Relaxed structures: Nb6PbSn

In Nb6PbSn, every Nb atom was replaced by Mo or Ta. Each began in the structure of Nb6PbSn, and the atoms and the lattice relaxed within its symmetry.

Mo6PbSn (Pm-3), held on the lattice of Nb6PbSn, relaxed in PBE (VASP):
{"group": "Pm-3", "cell": {"a": 5.342}, "sites": [["Mo", "6g", 0, 0.2406, 0.5], ["Pb", "1b", 0.5, 0.5, 0.5], ["Sn", "1a", 0, 0, 0]]}
